Monoclinic Mg2CdHgZnS5 from first principles

Mg2CdHgZnS5 was built from Mg2Hg2ZnS5 (Cm; itself made from HgS by substitution) by replacing 50% of the Hg by Cd in an ordered pattern.

How was it computed?
We optimised the atoms and lattice with plane-wave r2SCAN in our DFT code, keeping the symmetry. For comparison we relaxed it with the hybrid HSE06 (our DFT code).

Computing times, on virtual CPUs of a shared AMD EPYC server
Method | k-points | One run
r2SCAN (our DFT code) | 6×6×6 | 3.1 min on 1 CPU
HLE17 (VASP) | 6×6×6 | not given
r2SCAN+D3(BJ)-ATM (our DFT code) | 6×6×6 | 1.9 min on 1 CPU
PBE0+SOC (our DFT code) | 4×4×4 | 7.1 min on 16 CPUs
HSE06 (our DFT code) | 4×4×4 | 2 min on 2 CPUs
One run is the wall time to compute the 10-atom cell from scratch, at fixed geometry with those k-points, plus any analysis of its bands, orbitals and charges, which differs between methods. Semilocal runs correct the energies, forces and stresses of PBE0+SOC (our DFT code) and HSE06 (our DFT code) for a coarse k-mesh, and a single run's time leaves them out.

Spin-orbit coupling is left out of the properties listed below, though the crystal holds Hg. The formation energy's elemental references include the S8 molecule. The HSE06 k-mesh is coarse, which can put its gap about 0.05 eV off.

What does the calculation predict?
Method | Band gap (eV) | Formation energy (eV/atom) | Volume per atom (Å³) | Mean static permittivity
r2SCAN | 1.95 | −1.066 | 23.12 | 9.4
HSE06 | 2.52 | −1.022 | 23.23 | n/a

In r2SCAN the gap is direct; the valence edge is mainly S p. PBE0 typically makes a semiconductor's gap 0.5 eV too wide. The hybrid PBE0+SOC in our DFT code disagrees on the band gap, giving 3.20 eV.

What is known of its stability?
At 0 K, r2SCAN finds no imaginary vibration at the zone centre.

Where are the atoms?
The crystal is monoclinic (Cm). Its primitive cell in JSON:
{"lattice_angstrom": [[0.0, -4.0235, 0.0], [-6.6676, 2.0118, -0.0044], [-1.8241, 2.0118, -8.6201]], "species": ["Mg", "Mg", "S", "S", "S", "S", "S", "Zn", "Cd", "Hg"], "fractional": [[0.594, 0.788, 0.4], [0.2022, 0.599, 0.8055], [0.786, 0.1488, 0.4232], [0.3989, 0.948, 0.8497], [0.9933, 0.7282, 0.2583], [0.6086, 0.5609, 0.6564], [0.213, 0.3653, 0.0607], [0.8, 0.4035, 0.1965], [0.0069, 0.0038, 0.0101], [0.397, 0.2044, 0.5896]]}